Relaxed structures: Na2ZnSi2O6

In Na2ZnSi2O6, one O atom in 24 (site 2 of 3) was replaced by S or Se. All runs used one cell of 44 atoms, in which the atoms and the lattice relaxed.

Na2ZnSi2O6 (Fdd2), relaxed in r2SCAN (VASP):
{"group": "Fdd2", "cell": {"a": 7.106, "b": 21.363, "c": 7.405}, "sites": [["Na", "16b", 0.0191, 0.1723, 0.9813], ["O", "16b", 0.0268, 0.2673, 0.114], ["O", "16b", 0.0456, 0.4214, 0.6351], ["O", "16b", 0.0978, 0.1188, 0.6979], ["Si", "16b", 0.0371, 0.1669, 0.5308], ["Zn", "8a", 0, 0, 0.0059]]}

Na2ZnSi2O6 (Fdd2), relaxed in PBEsol (VASP):
{"group": "Fdd2", "cell": {"a": 7.143, "b": 21.459, "c": 7.441}, "sites": [["Na", "16b", 0.0171, 0.1725, 0.983], ["O", "16b", 0.0289, 0.2673, 0.1141], ["O", "16b", 0.0467, 0.4218, 0.6345], ["O", "16b", 0.0968, 0.1189, 0.6971], ["Si", "16b", 0.0356, 0.167, 0.5302], ["Zn", "8a", 0, 0, 0.0061]]}

S substituting for O (site 2 of 3) in Na2ZnSi2O6 (Fdd2), 1 in 24, relaxed in r2SCAN (VASP):
44
Lattice="7.1608 -0.0507 0.059 -0.0614 0.0558 -7.4864 -0.1065 10.8628 -3.8235" pbc="T T T"
O 0.198 9.286 -10.345
O 2.611 8.282 -9.713
Zn 5.255 5.409 -9.256
Na 5.143 9.127 -9.282
Si 1.347 9.242 -9.209
O 1.879 10.691 -8.805
O 5.716 7.053 -8.358
O 4.984 3.705 -8.33
Na 2.796 6.649 -8.016
O 2.434 2.921 -7.906
O 0.773 8.444 -7.878
Na 0.069 3.844 -7.728
Zn -0.061 0.134 -7.407
Si 6.88 7.238 -7.274
Si 3.8 3.615 -7.243
O 0.553 5.951 -7.009
S 3.646 8.914 -6.726
O 3.388 5.009 -6.581
O 6.753 1.784 -6.481
O 4.219 2.583 -6.004
Na 1.825 1.84 -5.838
O 6.378 7.907 -5.824
Zn 1.783 5.469 -5.569
Na 1.308 9.143 -5.471
Si 5.575 1.842 -5.384
Si 5.121 8.865 -5.287
O 5.637 10.318 -4.879
O 5.141 0.432 -4.777
O 1.387 3.793 -4.639
O 2.038 7.061 -4.498
O 6.032 2.835 -4.125
O 4.585 8.002 -3.968
Na 3.662 3.791 -3.885
Zn 3.482 0.124 -3.784
Na 6.986 7.07 -3.611
Si 0.209 3.648 -3.55
Si 3.219 7.218 -3.422
O 6.874 4.983 -2.868
O 3.224 1.762 -2.75
O 3.674 5.829 -2.737
O 0.699 2.642 -2.313
Na 5.492 1.544 -2.037
Si 2.029 1.857 -1.673
O 1.544 0.471 -1.048

S substituting for O (site 2 of 3) in Na2ZnSi2O6 (Fdd2), 1 in 24, relaxed in PBEsol (VASP):
44
Lattice="7.199 -0.0501 0.0532 -0.0554 0.0569 -7.5164 -0.1027 10.9018 -3.8401" pbc="T T T"
O 0.217 9.318 -10.395
O 2.667 8.334 -9.782
Zn 5.295 5.438 -9.297
Na 5.182 9.167 -9.324
Si 1.38 9.269 -9.26
O 1.894 10.726 -8.828
O 5.01 3.734 -8.372
O 5.75 7.081 -8.391
Na 2.829 6.683 -8.051
O 2.449 2.928 -7.939
O 0.826 8.43 -7.935
Na 0.059 3.845 -7.722
Zn 7.136 0.076 -7.382
Si 3.819 3.637 -7.278
Si 6.933 7.259 -7.313
O 0.542 5.955 -7.01
S 3.684 8.95 -6.773
O 3.396 5.036 -6.613
O 6.787 1.771 -6.506
O 4.245 2.602 -6.034
Na 1.835 1.842 -5.852
O 6.446 7.974 -5.87
Zn 1.799 5.485 -5.593
Na 1.361 9.187 -5.498
Si 5.599 1.843 -5.406
Si 5.165 8.91 -5.326
O 5.656 10.373 -4.891
O 5.146 0.433 -4.791
O 1.391 3.815 -4.658
O 2.069 7.083 -4.533
O 6.062 2.843 -4.144
O 4.638 8.016 -4.012
Na 3.667 3.806 -3.877
Zn 3.492 0.12 -3.793
Na 7.041 7.084 -3.663
Si 0.204 3.668 -3.564
Si 3.261 7.244 -3.455
O 6.899 5.01 -2.887
O 3.23 1.758 -2.763
O 3.709 5.853 -2.75
O 0.697 2.659 -2.319
Na 5.501 1.559 -2.031
Si 2.028 1.86 -1.679
O 1.534 0.47 -1.048

Se substituting for O (site 2 of 3) in Na2ZnSi2O6 (Fdd2), 1 in 24, relaxed in r2SCAN (VASP):
44
Lattice="7.2029 -0.0625 0.0755 -0.0786 0.0652 -7.5138 -0.1329 10.8752 -3.8507" pbc="T T T"
O 0.183 9.304 -10.429
O 2.581 8.292 -9.76
Zn 5.255 5.418 -9.274
Na 5.19 9.132 -9.29
Si 1.32 9.267 -9.276
O 1.845 10.727 -8.901
O 4.992 3.707 -8.351
O 5.758 7.045 -8.376
Na 2.67 6.552 -8.128
O 2.44 2.928 -7.936
O 0.722 8.494 -7.941
Na 0.034 3.86 -7.762
Zn 7.122 0.102 -7.344
Si 3.806 3.622 -7.266
Si 6.915 7.252 -7.293
O 0.566 5.984 -7.052
Se 3.59 8.855 -6.782
O 3.379 5.018 -6.619
O 6.768 1.804 -6.49
O 4.234 2.611 -6.012
Na 1.8 1.882 -5.875
O 6.426 7.898 -5.822
Zn 1.784 5.484 -5.601
Si 5.588 1.858 -5.393
Na 1.273 9.152 -5.38
Si 5.166 8.845 -5.266
O 5.66 10.308 -4.87
O 5.143 0.443 -4.808
O 1.366 3.814 -4.659
O 2.054 7.042 -4.491
O 6.061 2.824 -4.119
Na 3.646 3.799 -3.895
O 4.623 7.979 -3.949
Zn 3.462 0.155 -3.839
Si 0.194 3.657 -3.563
Na 7.035 7.043 -3.609
Si 3.236 7.212 -3.42
O 6.892 4.974 -2.86
O 3.22 1.772 -2.765
O 3.685 5.825 -2.724
O 0.705 2.665 -2.322
Na 5.496 1.528 -2.03
Si 2.03 1.868 -1.681
O 1.531 0.492 -1.05

Se substituting for O (site 2 of 3) in Na2ZnSi2O6 (Fdd2), 1 in 24, relaxed in PBEsol (VASP):
44
Lattice="7.2406 -0.0594 0.07 -0.073 0.0661 -7.5379 -0.1255 10.9144 -3.8641" pbc="T T T"
O 0.201 9.345 -10.463
O 2.626 8.335 -9.809
Zn 5.293 5.449 -9.305
Na 5.225 9.179 -9.339
Si 1.351 9.3 -9.31
O 1.871 10.765 -8.913
O 5.018 3.736 -8.388
O 5.798 7.077 -8.409
Na 2.681 6.567 -8.164
O 2.455 2.939 -7.963
O 0.766 8.499 -7.975
Na 0.023 3.873 -7.761
Zn 7.161 0.1 -7.377
Si 3.826 3.643 -7.295
Si 6.967 7.277 -7.324
O 0.571 5.993 -7.06
Se 3.628 8.88 -6.828
O 3.393 5.044 -6.641
O 6.805 1.795 -6.512
O 4.261 2.626 -6.038
Na 1.815 1.876 -5.884
O 6.486 7.947 -5.853
Zn 1.805 5.504 -5.617
Si 5.616 1.862 -5.412
Na 1.313 9.2 -5.418
Si 5.207 8.886 -5.3
O 5.69 10.359 -4.887
O 5.158 0.448 -4.809
O 1.374 3.838 -4.675
O 2.082 7.069 -4.522
O 6.092 2.842 -4.139
O 4.67 8.005 -3.979
Na 3.663 3.814 -3.885
Zn 3.48 0.149 -3.84
Si 0.193 3.678 -3.574
Na 7.088 7.069 -3.633
Si 3.274 7.241 -3.447
O 6.922 5.003 -2.869
O 3.231 1.769 -2.776
O 3.72 5.85 -2.736
O 0.706 2.679 -2.329
Na 5.509 1.528 -2.042
Si 2.033 1.873 -1.687
O 1.527 0.492 -1.048
